Relaxed structures: W

In pure W, one W atom in 32 (12-fold site) was replaced by Cu or Pt. All runs used one cell of 32 atoms, in which the atoms and the lattice relaxed.

W (Pm-3n), relaxed in rVV10 (VASP):
{"group": "Pm-3n", "cell": {"a": 5.107}, "sites": [["W", "2a", 0, 0, 0], ["W", "6c", 0, 0.5, 0.25]]}

Cu substituting for W (12-fold site) in W (Pm-3n), 1 in 32, relaxed in r2SCAN (our DFT code):
{"group": "Im-3", "cell": {"a": 10.076}, "sites": [["Cu", "2a", 0, 0, 0], ["W", "6b", 0, 0, 0.5], ["W", "8c", 0.25, 0.25, 0.25], ["W", "24g", 0, 0.2472, 0.1252], ["W", "24g", 0, 0.2505, 0.3756]]}

Cu substituting for W (12-fold site) in W (Pm-3n), 1 in 32, relaxed in PBEsol (our DFT code):
{"group": "Im-3", "cell": {"a": 10.033}, "sites": [["Cu", "2a", 0, 0, 0], ["W", "6b", 0, 0, 0.5], ["W", "8c", 0.25, 0.25, 0.25], ["W", "24g", 0, 0.2469, 0.1251], ["W", "24g", 0, 0.2507, 0.3755]]}

Cu substituting for W (12-fold site) in W (Pm-3n), 1 in 32, relaxed in r2SCAN+SOC (our DFT code):
{"group": "Im-3", "cell": {"a": 10.08}, "sites": [["Cu", "2a", 0, 0, 0], ["W", "6b", 0, 0, 0.5], ["W", "8c", 0.25, 0.25, 0.25], ["W", "24g", 0, 0.2472, 0.1251], ["W", "24g", 0, 0.2506, 0.3755]]}

Cu substituting for W (12-fold site) in W (Pm-3n), 1 in 32, relaxed in HSE06 (our DFT code):
{"group": "Im-3", "cell": {"a": 10.058}, "sites": [["Cu", "2a", 0, 0, 0], ["W", "6b", 0, 0, 0.5], ["W", "8c", 0.25, 0.25, 0.25], ["W", "24g", 0, 0.2477, 0.1254], ["W", "24g", 0, 0.2506, 0.3758]]}

Pt substituting for W (12-fold site) in W (Pm-3n), 1 in 32, relaxed in r2SCAN (our DFT code):
{"group": "Im-3", "cell": {"a": 10.096}, "sites": [["Pt", "2a", 0, 0, 0], ["W", "6b", 0, 0, 0.5], ["W", "8c", 0.25, 0.25, 0.25], ["W", "24g", 0, 0.2505, 0.1256], ["W", "24g", 0, 0.2508, 0.3755]]}

Pt substituting for W (12-fold site) in W (Pm-3n), 1 in 32, relaxed in PBEsol (our DFT code):
{"group": "Im-3", "cell": {"a": 10.053}, "sites": [["Pt", "2a", 0, 0, 0], ["W", "6b", 0, 0, 0.5], ["W", "8c", 0.25, 0.25, 0.25], ["W", "24g", 0, 0.2503, 0.1256], ["W", "24g", 0, 0.2509, 0.3755]]}

Pt substituting for W (12-fold site) in W (Pm-3n), 1 in 32, relaxed in rVV10 (VASP):
{"group": "Im-3", "cell": {"a": 10.205}, "sites": [["Pt", "2a", 0, 0, 0], ["W", "6b", 0, 0, 0.5], ["W", "8c", 0.25, 0.25, 0.25], ["W", "24g", 0, 0.2508, 0.3755], ["W", "24g", 0, 0.2508, 0.1257]]}

Pt substituting for W (12-fold site) in W (Pm-3n), 1 in 32, relaxed in r2SCAN+SOC (our DFT code):
{"group": "Im-3", "cell": {"a": 10.098}, "sites": [["Pt", "2a", 0, 0, 0], ["W", "6b", 0, 0, 0.5], ["W", "8c", 0.25, 0.25, 0.25], ["W", "24g", 0, 0.2505, 0.1255], ["W", "24g", 0, 0.2507, 0.3753]]}

Pt substituting for W (12-fold site) in W (Pm-3n), 1 in 32, relaxed in HSE06 (our DFT code):
{"group": "Im-3", "cell": {"a": 10.075}, "sites": [["Pt", "2a", 0, 0, 0], ["W", "6b", 0, 0, 0.5], ["W", "8c", 0.25, 0.25, 0.25], ["W", "24g", 0, 0.2506, 0.1256], ["W", "24g", 0, 0.2508, 0.3755]]}
